Relaxed structures: NaO4I

A uniaxial stress strained NaO4I along [110]. Positive strain is tensile. The atoms and the rest of the lattice relaxed, so that the only stress is the imposed one.

NaO4I (I41/a), relaxed in LDA (our DFT code):
{"group": "I4_1/a", "origin": 2, "cell": {"a": 5.202, "c": 11.358}, "sites": [["I", "4b", 0, 0.25, 0.625], ["Na", "4a", 0, 0.25, 0.125], ["O", "16f", 0.1623, 0.4883, 0.7098]]}

NaO4I (I41/a), relaxed in PW91 (SIESTA):
{"group": "I4_1/a", "origin": 2, "cell": {"a": 5.443, "c": 12.227}, "sites": [["I", "4b", 0, 0.25, 0.625], ["Na", "4a", 0, 0.25, 0.125], ["O", "16f", 0.1564, 0.4915, 0.7072]]}

NaO4I (I41/a), -2.4% uniaxial strain along [110], relaxed in LDA (our DFT code):
{"group": "C2/c", "cell": {"a": 7.18, "b": 11.425, "c": 5.135, "beta": 133.74}, "sites": [["I", "4e", 0, 0.1234, 0.75], ["Na", "4e", 0, 0.3747, 0.25], ["O", "8f", 0.1654, 0.2092, 0.674], ["O", "8f", 0.2383, 0.0406, 0.1506]]}

NaO4I (I41/a), -1.2% uniaxial strain along [110], relaxed in LDA (our DFT code):
{"group": "C2/c", "cell": {"a": 7.269, "b": 11.393, "c": 5.168, "beta": 134.38}, "sites": [["I", "4e", 0, 0.1242, 0.75], ["Na", "4e", 0, 0.3747, 0.25], ["O", "8f", 0.164, 0.2095, 0.6741], ["O", "8f", 0.2383, 0.0404, 0.1507]]}

NaO4I (I41/a), +1.2% uniaxial strain along [110], relaxed in LDA (our DFT code):
{"group": "C2/c", "cell": {"a": 7.332, "b": 11.322, "c": 5.213, "beta": 134.43}, "sites": [["I", "4e", 0, 0.3757, 0.75], ["Na", "4e", 0, 0.1254, 0.25], ["O", "8f", 0.1622, 0.2899, 0.674], ["O", "8f", 0.2368, 0.4602, 0.1472]]}

NaO4I (I41/a), +2.4% uniaxial strain along [110], relaxed in LDA (our DFT code):
{"group": "C2/c", "cell": {"a": 7.306, "b": 11.288, "c": 5.224, "beta": 133.87}, "sites": [["I", "4e", 0, 0.3764, 0.75], ["Na", "4e", 0, 0.1259, 0.25], ["O", "8f", 0.162, 0.2896, 0.674], ["O", "8f", 0.2353, 0.4606, 0.1435]]}

NaO4I (I41/a), +2.4% uniaxial strain along [110], relaxed in r2SCAN (our DFT code):
{"group": "C2/c", "cell": {"a": 7.478, "b": 11.752, "c": 5.353, "beta": 134.03}, "sites": [["I", "4e", 0, 0.3759, 0.75], ["Na", "4e", 0, 0.1258, 0.25], ["O", "8f", 0.1523, 0.2928, 0.6662], ["O", "8f", 0.2335, 0.4574, 0.1301]]}

NaO4I (I41/a), +2.4% uniaxial strain along [110], relaxed in PW91 (SIESTA):
{"group": "C2/c", "cell": {"a": 7.646, "b": 12.147, "c": 5.476, "beta": 133.98}, "sites": [["I", "4e", 0, 0.3758, 0.75], ["Na", "4e", 0, 0.1254, 0.25], ["O", "8f", 0.1573, 0.2921, 0.666], ["O", "8f", 0.2388, 0.4578, 0.14]]}

NaO4I (I41/a), +2.4% uniaxial strain along [110], other dimensions held, relaxed in LDA (our DFT code):
{"group": "C2/c", "cell": {"a": 7.357, "b": 11.358, "c": 5.265, "beta": 134.32}, "sites": [["I", "4e", 0, 0.3761, 0.75], ["Na", "4e", 0, 0.1257, 0.25], ["O", "8f", 0.161, 0.29, 0.6743], ["O", "8f", 0.2357, 0.4603, 0.1424]]}
